Computed properties of MnCo2Pt4Ni (P2/m)

MnCo2Pt4Ni was modelled from FeCo2Pt4Ni (P2/m; itself made from NiPt by substitution) by replacing Fe by Mn.

We optimised the atoms and lattice with plane-wave PBEsol in VASP, keeping the symmetry. We then ran r2SCAN (VASP) on the result. For comparison we relaxed it with the machine-learned potential PET-OMat-S.

Computing times, on virtual CPUs of a shared Intel Xeon server
Method | k-points | One run
PBEsol (VASP) | 8×13×4 | not given
r2SCAN (VASP) | 8×13×4 | not given
PET-OMat-S | n/a | under 1 s on 1 CPU
PBEsol+DMFT (w2dynamics) | 14×8×4 | 16 min on 16 CPUs
One run is the wall time to compute the 8-atom cell from scratch, at fixed geometry with those k-points, plus any analysis of its bands, orbitals and charges, which differs between methods. DMFT's k-points and times are for primitive cells, which can have fewer atoms, and one run covers its bands and all the iterations of its loop.

The formation energy's elemental references include antiferromagnetic fcc Mn. The density of states is a broadened average over interpolated bands, and can be 20% or more from the value at the Fermi level itself. The spins were started parallel, and another order may lie lower.

Property | Method and value
Formation energy (eV/atom) | PBEsol gives −0.123, PET-OMat-S gives −0.165
Spin moment per atom (μB) | PBEsol gives 1.11, r2SCAN gives 1.27
Volume per atom (Å³) | PBEsol gives 13.15, PET-OMat-S gives 13.22
Bulk modulus (GPa) | PET-OMat-S gives 126
Density of states at E_F (states/eV per atom) | PBEsol gives 1.24, r2SCAN gives 0.70

It has no band gap in PBEsol, and the states at the Fermi level are mainly Co d and Pt d. Dynamical mean-field theory (PBEsol+DMFT in w2dynamics; U = 7.3 eV and J = 0.88 eV on Co d; U = 6 eV and J = 0.76 eV on Mn d; U = 8.5 eV and J = 0.93 eV on Ni d) describes the paramagnet at 600 K. Such results depend on U and J. The paramagnet is a metal whose carriers scatter off the localised d electrons of Mn, so no mass enhancement is given. It has unscreened d moments of up to 3.7 μB.

At 0 K, PET-OMat-S finds no imaginary vibration in a supercell of 64 atoms.

The crystal is monoclinic (P2/m). Its primitive cell in fractional coordinates:
a, b, c = 4.537, 2.685, 8.817 Å; α, β, γ = 90°, 101.74°, 90°
Mn 0 0.5 0
Co 0.2561 0.5 0.7476
Co 0.7439 0.5 0.2524
Ni 0.5 0.5 0.5
Pt 0.7535 0 0.7501
Pt 0 0 0.5
Pt 0.2465 0 0.2499
Pt 0.5 0 0